Al2Si2O7 (Fd-3m)

Al2Si2O7 was built from Sc2Ti2O7 (Fd-3m; itself made from Y2Zr2O7 by substitution) by replacing Ti by Si, then replacing Sc by Al.

How was it computed?
r2SCAN: meta-GGA DFT (VASP), gave the structure
HSEsol: hybrid DFT (VASP), at the r2SCAN geometry
PBEsol: plane-wave DFT (VASP), relaxed for itself

Computing times, on virtual CPUs of a shared Intel Xeon server
Method | k-points | One run
r2SCAN (VASP) | 4×4×4 | 2.6 min on 1 CPU
PBEsol (VASP) | 4×4×4 | 50 s on 1 CPU
rSCAN (VASP) | 4×4×4 | 2.6 min on 2 CPUs
HSEsol (VASP) | 2×2×2 | 9 min on 1 CPU
One run is the wall time to compute the 22-atom cell from scratch, at fixed geometry with those k-points, plus any analysis of its bands, orbitals and charges, which differs between methods.

A machine-learned potential finds that this structure, once disturbed, distorts and gains at least 40 meV per atom.

What does the calculation predict?
Band gap (eV): r2SCAN gives 4.55, HSEsol gives 5.40, PBEsol gives 3.58
Formation energy (eV/atom): r2SCAN gives −2.872, PBEsol gives −2.752
Volume per atom (Å³): r2SCAN gives 8.25, PBEsol gives 8.33
Bulk modulus (GPa): PBEsol gives 268

In r2SCAN the gap is indirect; the valence edge is mainly O p; the conduction edge is mainly Al s and O s.

What is known of its stability?
At 0 K, r2SCAN finds it unstable, with imaginary vibration at the zone centre (down to 206i cm⁻¹).

Where are the atoms?
The crystal is cubic (Fd-3m). Its primitive cell in extended XYZ format, in Å:
22
Lattice="4.4947 3.1782 3.1782 4.4947 3.1782 -3.1782 0 6.3564 0" pbc="T T T"
O 0.407 3.178 0
O 1.84 6.356 0
O 4.495 4.479 1.877
O 4.495 8.234 1.877
O 2.247 4.479 1.301
O 4.495 8.234 -1.877
O 4.087 3.178 0
O 7.149 6.356 0
O 2.247 1.877 1.301
O 2.247 1.877 -1.301
O 4.495 6.356 0
O 4.495 4.479 -1.877
O 2.247 4.479 -1.301
O 6.742 9.535 0
Al 5.618 7.946 0
Al 3.371 6.356 -1.589
Al 3.371 6.356 1.589
Al 5.618 4.767 0
Si 3.371 3.178 -1.589
Si 1.124 4.767 0
Si 1.124 1.589 0
Si 3.371 3.178 1.589